Relaxed structures: BaSr2Ti3O9

One point defect at a time was put into BaSr2Ti3O9: O vacancy (site 1 of 4); Ba-on-Sr antisite; O interstitial. The perfect cell has 30 atoms. Its lattice was held, and the atoms relaxed.

BaSr2Ti3O9 (P4/mmm), relaxed in PBEsol (Quantum ESPRESSO):
{"group": "P4/mmm", "cell": {"a": 3.922, "c": 11.763}, "sites": [["Ba", "1a", 0, 0, 0], ["O", "1c", 0.5, 0.5, 0], ["O", "2e", 0, 0.5, 0.5], ["O", "2h", 0.5, 0.5, 0.3352], ["O", "4i", 0, 0.5, 0.1734], ["Sr", "2g", 0, 0, 0.3355], ["Ti", "1d", 0.5, 0.5, 0.5], ["Ti", "2h", 0.5, 0.5, 0.171]]}

A neutral O vacancy (site 1 of 4) in BaSr2Ti3O9 (P4/mmm), 30-atom cell, spin-polarized, relaxed in PBEsol (Quantum ESPRESSO):
29
Lattice="-3.9221 3.9221 0 -3.9221 -3.9221 0 3.9221 0 11.7632" pbc="T T T"
Ba -3.929 0 0.062
Ba 0.007 0 0.062
O -3.922 -1.961 2.039
Ti -1.961 -1.945 2.042
O -1.961 0 1.976
Ti -1.961 1.945 2.042
O -3.922 1.961 2.039
O -5.883 0 2.067
Sr -3.922 0 3.947
Sr 0 0 3.947
O -1.961 -1.851 3.959
O -1.961 1.851 3.959
O -5.883 0 5.74
Ti -1.961 -1.975 5.887
O 0 -1.961 5.912
Ti -1.961 1.975 5.887
O 0 1.961 5.912
O -1.961 0 6.076
Sr -3.933 0 7.725
Sr 0.011 0 7.725
O -1.961 -2.221 7.875
O -1.961 2.221 7.875
O -1.961 0 9.58
O 0 -1.961 9.733
O 0 1.961 9.733
Ti -1.961 -1.863 9.753
Ti -1.961 1.863 9.753
O 1.961 -1.941 11.703
O 1.961 1.941 11.703

A neutral Ba-on-Sr antisite in BaSr2Ti3O9 (P4/mmm), 30-atom cell, relaxed in PBEsol (Quantum ESPRESSO):
{"group": "I4mm", "cell": {"a": 5.547, "c": 23.526}, "sites": [["Ba", "2a", 0, 0, 0.0007], ["Ba", "2a", 0, 0, 0.3322], ["Ba", "2a", 0, 0, 0.5008], ["O", "4b", 0, 0.5, 0.0001], ["O", "4b", 0, 0.5, 0.167], ["O", "4b", 0, 0.5, 0.3322], ["O", "8c", 0.2478, 0.2478, 0.9149], ["O", "8c", 0.248, 0.248, 0.748], ["O", "8c", 0.25, 0.25, 0.5865], ["Sr", "2a", 0, 0, 0.167], ["Sr", "2a", 0, 0, 0.6678], ["Sr", "2a", 0, 0, 0.8326], ["Ti", "4b", 0, 0.5, 0.0859], ["Ti", "4b", 0, 0.5, 0.2493], ["Ti", "4b", 0, 0.5, 0.416]]}

A neutral O interstitial in BaSr2Ti3O9 (P4/mmm), 30-atom cell, relaxed in PBEsol (Quantum ESPRESSO):
{"group": "Fmmm", "cell": {"a": 7.844, "b": 7.844, "c": 23.526}, "sites": [["Ba", "8g", 0.2094, 0, 0], ["O", "4b", 0, 0, 0.5], ["O", "8f", 0.25, 0.25, 0.25], ["O", "8h", 0, 0.234, 0.5], ["O", "8i", 0, 0, 0.0867], ["O", "8i", 0, 0, 0.2578], ["O", "8i", 0, 0, 0.3923], ["O", "16j", 0.25, 0.25, 0.0883], ["O", "16m", 0, 0.2235, 0.1693], ["Sr", "16n", 0.2429, 0, 0.1696], ["Ti", "8c", 0, 0.25, 0.25], ["Ti", "16m", 0, 0.2412, 0.4098]]}

A neutral O interstitial in BaSr2Ti3O9 (P4/mmm), 30-atom cell, relaxed in PBE (CP2K):
{"group": "Fmmm", "cell": {"a": 7.96, "b": 7.96, "c": 23.875}, "sites": [["Ba", "8g", 0.2102, 0, 0], ["O", "4b", 0, 0, 0.5], ["O", "8f", 0.25, 0.25, 0.25], ["O", "8h", 0, 0.2342, 0.5], ["O", "8i", 0, 0, 0.0873], ["O", "8i", 0, 0, 0.2565], ["O", "8i", 0, 0, 0.3933], ["O", "16j", 0.25, 0.25, 0.0885], ["O", "16m", 0, 0.2274, 0.1694], ["Sr", "16n", 0.2433, 0, 0.1695], ["Ti", "8c", 0, 0.25, 0.25], ["Ti", "16m", 0, 0.2411, 0.4095]]}
